Relaxed structures: TiNbNi

Films of TiNbNi with (010) faces were cut to different thicknesses. Each has the bulk's composition, and bare surfaces. Indices refer to the conventional cell of the ordered crystal (Ima2). On the tetragonal axes of the simpler crystal in which Ti and Nb aren't told apart, (010) is of the type {100}. The in-plane lattice was held at the bulk's, and all atoms relaxed.

TiNbNi (Ima2), relaxed in r2SCAN+rVV10:
{"group": "Ima2", "cell": {"a": 4.843, "b": 6.082, "c": 6.083}, "sites": [["Nb", "4b", 0.25, 0.6555, 0.1838], ["Ni", "4a", 0, 0, 0.3376], ["Ti", "4b", 0.25, 0.16, 0.0001]]}

The (010) surface of TiNbNi (Ima2), 6.1 Å film, relaxed in r2SCAN:
12
Lattice="6.0998 0 0 0 4.8571 0 0 0 17.9644" pbc="T T F"
Nb 5.045 1.214 6.766
Ti 2.954 3.643 6.777
Ni 1.011 0.01 7.353
Ni 1.011 2.418 7.353
Nb 5.01 3.643 8.411
Ti 3.005 1.214 8.496
Ti 6.055 1.214 9.469
Nb 1.96 3.643 9.553
Ni 4.061 0.01 10.612
Ni 4.061 2.418 10.612
Nb 1.995 1.214 11.199
Ti 6.004 3.643 11.187

The (010) surface of TiNbNi (Ima2), 6.1 Å film, relaxed in PBEsol:
12
Lattice="6.0653 0 0 0 4.8078 0 0 0 17.9644" pbc="T T F"
Nb 4.991 1.202 6.804
Ti 2.962 3.606 6.791
Ni 1.006 0.007 7.352
Ni 1.006 2.397 7.352
Nb 4.987 3.606 8.425
Ti 2.982 1.202 8.505
Ti 6.015 1.202 9.459
Nb 1.954 3.606 9.54
Ni 4.039 0.007 10.613
Ni 4.039 2.397 10.613
Nb 1.958 1.202 11.16
Ti 5.995 3.606 11.174

The (010) surface of TiNbNi (Ima2), 6.1 Å film, relaxed in r2SCAN+rVV10:
12
Lattice="6.0842 0 0 0 4.8431 0 0 0 17.9644" pbc="T T F"
Nb 5.03 1.211 6.761
Ti 2.947 3.632 6.77
Ni 1.009 0.01 7.358
Ni 1.009 2.411 7.358
Nb 4.996 3.632 8.411
Ti 3 1.211 8.496
Ti 6.042 1.211 9.469
Nb 1.954 3.632 9.554
Ni 4.051 0.01 10.606
Ni 4.051 2.411 10.606
Nb 1.988 1.211 11.204
Ti 5.989 3.632 11.194

The (010) surface of TiNbNi (Ima2), 9.1 Å film, relaxed in r2SCAN:
18
Lattice="6.0998 0 0 0 4.8571 0 0 0 20.9942" pbc="T T F"
Ti 2.985 3.643 6.72
Nb 5.031 1.214 6.757
Ni 1.019 0.009 7.395
Ni 1.019 2.419 7.395
Nb 4.992 3.643 8.386
Ti 3.034 1.214 8.469
Ti 6.061 1.214 9.521
Nb 1.934 3.643 9.534
Ni 4.029 0 10.497
Ni 4.029 2.429 10.497
Nb 1.934 1.214 11.461
Ti 6.061 3.643 11.473
Ti 3.034 3.643 12.525
Nb 4.992 1.214 12.609
Ni 1.019 2.438 13.599
Ni 1.019 4.848 13.599
Nb 5.031 3.643 14.238
Ti 2.985 1.214 14.275

The (010) surface of TiNbNi (Ima2), 9.1 Å film, relaxed in PBEsol:
18
Lattice="6.0653 0 0 0 4.8078 0 0 0 20.9942" pbc="T T F"
Nb 4.971 1.202 6.8
Ti 2.994 3.606 6.751
Ni 1.012 0.007 7.402
Ni 1.012 2.397 7.402
Nb 4.972 3.606 8.407
Ti 3.007 1.202 8.489
Ti 6.039 1.202 9.521
Nb 1.917 3.606 9.538
Ni 4.007 0 10.497
Ni 4.007 2.404 10.497
Nb 1.917 1.202 11.457
Ti 6.039 3.606 11.473
Ti 3.007 3.606 12.505
Nb 4.972 1.202 12.587
Ni 1.012 2.411 13.593
Ni 1.012 4.801 13.593
Ti 2.994 1.202 14.243
Nb 4.971 3.606 14.194

The (010) surface of TiNbNi (Ima2), 9.1 Å film, relaxed in r2SCAN+rVV10:
18
Lattice="6.0842 0 0 0 4.8431 0 0 0 20.9942" pbc="T T F"
Ti 2.976 3.632 6.717
Nb 5.017 1.211 6.755
Ni 1.016 0.01 7.4
Ni 1.016 2.412 7.4
Nb 4.979 3.632 8.391
Ti 3.026 1.211 8.474
Ti 6.049 1.211 9.522
Nb 1.927 3.632 9.536
Ni 4.02 0 10.497
Ni 4.02 2.422 10.497
Nb 1.927 1.211 11.458
Ti 6.049 3.632 11.472
Ti 3.026 3.632 12.521
Nb 4.979 1.211 12.604
Ni 1.016 2.431 13.594
Ni 1.016 4.834 13.594
Nb 5.017 3.632 14.239
Ti 2.976 1.211 14.277

The (010) surface of TiNbNi (Ima2), 12.1 Å film, relaxed in r2SCAN:
24
Lattice="6.0998 0 0 0 4.8571 0 0 0 24.024" pbc="T T F"
Ti 2.986 3.643 6.726
Nb 5.025 1.214 6.756
Ni 1.019 0.009 7.377
Ni 1.019 2.419 7.377
Nb 4.989 3.643 8.39
Ti 3.042 1.214 8.482
Ti 6.086 1.214 9.486
Nb 1.924 3.643 9.522
Ni 4.033 2.435 10.526
Ni 4.033 4.851 10.526
Nb 1.94 1.214 11.439
Ti 6.076 3.643 11.437
Nb 4.99 1.214 12.585
Ti 3.026 3.643 12.587
Ni 0.983 2.435 13.498
Ni 0.983 4.851 13.498
Ti 3.036 1.214 14.538
Nb 4.974 3.643 14.502
Ti 6.092 1.214 15.542
Nb 1.94 3.643 15.634
Ni 4.069 0.009 16.647
Ni 4.069 2.419 16.647
Nb 1.975 1.214 17.268
Ti 6.035 3.643 17.298

The (010) surface of TiNbNi (Ima2), 12.1 Å film, relaxed in PBEsol:
24
Lattice="6.0653 0 0 0 4.8078 0 0 0 24.024" pbc="T T F"
Nb 4.968 1.202 6.808
Ti 2.993 3.606 6.764
Ni 1.012 0.007 7.394
Ni 1.012 2.397 7.394
Nb 4.968 3.606 8.421
Ti 3.018 1.202 8.507
Ti 6.06 1.202 9.498
Nb 1.908 3.606 9.534
Ni 4.011 2.409 10.536
Ni 4.011 4.802 10.536
Nb 1.926 1.202 11.436
Ti 6.046 3.606 11.441
Nb 4.959 1.202 12.588
Ti 3.013 3.606 12.583
Ni 0.978 2.409 13.488
Ni 0.978 4.802 13.488
Ti 3.028 1.202 14.526
Nb 4.94 3.606 14.49
Ti 6.05 1.202 15.517
Nb 1.935 3.606 15.603
Ni 4.045 0.007 16.63
Ni 4.045 2.397 16.63
Nb 1.935 1.202 17.216
Ti 6.026 3.606 17.26

The (010) surface of TiNbNi (Ima2), 12.1 Å film, relaxed in r2SCAN+rVV10:
24
Lattice="6.0842 0 0 0 4.8431 0 0 0 24.024" pbc="T T F"
Ti 2.978 3.632 6.726
Nb 5.012 1.211 6.759
Ni 1.017 0.009 7.386
Ni 1.017 2.412 7.386
Nb 4.977 3.632 8.398
Ti 3.033 1.211 8.488
Ti 6.071 1.211 9.493
Nb 1.917 3.632 9.528
Ni 4.023 2.428 10.528
Ni 4.023 4.837 10.528
Nb 1.933 1.211 11.44
Ti 6.062 3.632 11.44
Nb 4.975 1.211 12.584
Ti 3.019 3.632 12.584
Ni 0.981 2.428 13.496
Ni 0.981 4.837 13.496
Ti 3.029 1.211 14.531
Nb 4.959 3.632 14.496
Ti 6.075 1.211 15.536
Nb 1.935 3.632 15.626
Ni 4.059 0.009 16.638
Ni 4.059 2.412 16.638
Nb 1.97 1.211 17.265
Ti 6.02 3.632 17.298
